VSO5 (Pnma)

The starting structure is Materials Project mp-22092.

VASP relaxed the atoms and the lattice in PBE+U, with PBE PAW potentials (O, S, V_pv), a 520 eV cutoff, Gaussian smearing of 0.05 eV, U = 3.25 eV on V d and 3×4×3 k-points along the computed cell's own vectors. r2SCAN was run once at that geometry, with no U, from the same starting spins. The spins are collinear and spin–orbit coupling is left out, so no moment has an orbital part. An atom's moment is the part within a sphere round it, so the atoms' moments needn't add up to the cell's. In a test, such moments on V to Ni lay typically 0.2 to 0.4 μB from measured ordered moments. In a test, a search of spin orders like the one below ended with antiparallel spins for three in four known antiferromagnets, and with parallel ones for seven in eight ferromagnets.

Computing times, on virtual CPUs of a shared Intel Xeon server
Method | k-points | Work | Runs | Total CPU time
PBE+U (VASP) | 3×4×3 | 1 cell of 28 atoms, relaxed | 6 | 2.1 h
r2SCAN (VASP) | 3×4×3 | 1 cell of 28 atoms, fixed geometry | 1 | 52 min
A total includes any relaxation, mostly from another method's geometry, and further runs for band edges, spin states, other properties or references, whose cells and meshes can differ.

The PBE+U formation energy is against the pure elements, each relaxed by the same method but with no U on V. It includes the fitted corrections of Wang et al. (2021) that the Materials Project uses: −0.687 eV for each O and −1.700 eV for each V. In a test on known compounds, such values lay typically 0.05 eV per atom from measured enthalpies, and over 0.18 in one case of ten. It doesn't show whether the crystal is stable against other compounds.

Property | Method and value
Net spin moment of the 28-atom cell | PBE+U gives 0.00 μB, r2SCAN gives 0.00 μB
Formation energy | PBE+U gives −2.102 eV/atom
Volume | PBE+U gives 12.37 Å³ per atom

In PBE+U the state given has antiparallel spins that cancel, and a gap at the computed k-points. Its spins started with sizes of 3 μB on V. The crystal was first relaxed from a start with parallel spins, and two other patterns of signs were then tried at that geometry. The lower lay 2 meV per atom of V below the first state, so it was relaxed in its turn and is the one given. The first had parallel spins, with a net moment of 4.00 μB for this cell. So small a difference leaves the true order open. The relaxation kept the symmetry of the atoms and their starting spins. Any distortions of under 0.02 Å were then averaged out.

The crystal is orthorhombic (Pnma). Its 28-atom cell in fractional coordinates:
a, b, c = 7.251, 6.395, 7.471 Å; α, β, γ = 90°, 90°, 90°
O 0.2098 0.25 0.4992
O 0.7902 0.75 0.5008
O 0.2902 0.75 0.9992
O 0.7098 0.25 0.0008
O 0.5483 0.25 0.4829
O 0.4517 0.75 0.5171
O 0.9517 0.75 0.9829
O 0.0483 0.25 0.0171
O 0.8691 0.0662 0.2417
O 0.1309 0.5662 0.7583
O 0.6309 0.9338 0.7417
O 0.3691 0.4338 0.2583
O 0.1309 0.9338 0.7583
O 0.8691 0.4338 0.2417
O 0.1153 0.75 0.3162
O 0.6309 0.5662 0.7417
O 0.6153 0.75 0.1838
O 0.3847 0.25 0.8162
O 0.8847 0.25 0.6838
O 0.3691 0.0662 0.2583
S 0.3726 0.25 0.3789
S 0.6274 0.75 0.6211
S 0.1274 0.75 0.8789
S 0.8726 0.25 0.1211
V 0.3418 0.75 0.2693
V 0.6582 0.25 0.7307
V 0.1582 0.25 0.7693
V 0.8418 0.75 0.2307

Spin moments in μB, in the same order of atoms:
PBE+U: 0.00 0.00 0.00 0.00 0.00 0.00 0.00 0.00 0.00 0.00 0.00 0.00 0.00 0.00 −0.13 0.00 −0.13 0.13 0.13 0.00 0.00 0.00 0.00 0.00 1.08 −1.08 −1.08 1.08
r2SCAN: −0.01 0.01 0.01 −0.01 0.00 0.00 0.00 0.00 0.00 0.00 0.00 0.00 0.00 0.00 −0.16 0.00 −0.16 0.16 0.16 0.00 0.00 0.00 0.00 0.00 1.08 −1.08 −1.08 1.08

The measured lattice constant a is 7.376 Å at 292 K (Boghosian et al., 1995; one of 2 reports), while PBE+U gives 7.251 Å. The measured lattice constant b is 6.269 Å at 292 K (Boghosian et al., 1995; one of 2 reports), while PBE+U gives 6.395 Å. The measured lattice constant c is 7.0788 Å (Krivovichev et al., 2007; one of 2 reports), while PBE+U gives 7.471 Å.